Sr4Ti2CrO10 (I4/mmm)

The starting structure is that of Sr4Ti3O10 (I4/mmm), with the Ti on one of its sites replaced by Cr.

Method
VASP relaxed the atoms and the lattice in PBE+U, with PBE PAW potentials (O, Ti_pv, Cr_pv, Sr_sv), a 520 eV cutoff, Gaussian smearing of 0.05 eV, U = 3.7 eV on Cr d and 6×6×6 k-points along the computed cell's own vectors. r2SCAN was run once at that geometry, with no U, from the same starting spins. Its potential for Cr has the 3p shell in the core. The spins are collinear and spin–orbit coupling is left out, so no moment has an orbital part. An atom's moment is the part within a sphere round it, so the atoms' moments needn't add up to the cell's. In a test, such moments on V to Ni lay typically 0.2 to 0.4 μB from measured ordered moments.

Computing times, on virtual CPUs of a shared Intel Xeon server
Method | k-points | Work | Runs | Total CPU time
PBE+U (VASP) | 6×6×6 | 1 cell of 17 atoms, relaxed | 13 | 23 h
r2SCAN (VASP) | 6×6×6 | 1 cell of 17 atoms, fixed geometry | 1 | 5.6 h
A total includes any relaxation, mostly from another method's geometry, and further runs for band edges, spin states, other properties or references, whose cells and meshes can differ.

The PBE+U formation energy is against the pure elements, each relaxed by the same method but with no U on Cr. It includes the fitted corrections of Wang et al. (2021) that the Materials Project uses: −0.687 eV for each O and −1.999 eV for each Cr. In a test on known compounds, such values lay typically 0.05 eV per atom from measured enthalpies, and over 0.18 in one case of ten. It doesn't show whether the crystal is stable against other compounds.

Results
Property | Method and value
Net spin moment of the 17-atom cell | PBE+U gives 2.00 μB, r2SCAN gives 2.00 μB
Formation energy | PBE+U gives −3.231 eV/atom
Volume | PBE+U gives 12.81 Å³ per atom

In PBE+U the state given has parallel spins, and a gap at the computed k-points. Its spins started with sizes of 0.6 μB on Ti and 4 μB on Cr. The crystal was relaxed from a start with parallel spins. No other order was tried, so the true one is left open. While the symmetry was kept, the lowest of these states had partly filled d levels and no gap. So it was relaxed again with no symmetry, which lets the d orbitals fill otherwise. That lowered it by 12 meV per atom, and gave the structure and values here. The orders weren't compared again. Any distortions of under 0.02 Å were then averaged out.

Structure
The crystal is tetragonal, I4/mmm (No. 139), with a = 3.933 Å, c = 28.152 Å. These and the sites are of the conventional cell, and the computed one has 17 atoms.

Element | Site | Position | Spin moment in PBE+U (μB) | Spin moment in r2SCAN (μB)
O | 8g | 0, 1/2, 0.1383 | 0.00 | 0.00
O | 4e | 0, 0, 0.2091 | 0.00 | 0.00
O | 4c | 0, 1/2, 0 | −0.01 | −0.03
O | 4e | 0, 0, 0.0678 | −0.04 | −0.01
Ti | 4e | 0, 0, 0.1395 | 0.01 | 0.02
Cr | 2a | 0, 0, 0 | 2.04 | 2.01
Sr | 4e | 0, 0, 0.4341 | 0.00 | 0.00
Sr | 4e | 0, 0, 0.2982 | 0.00 | 0.00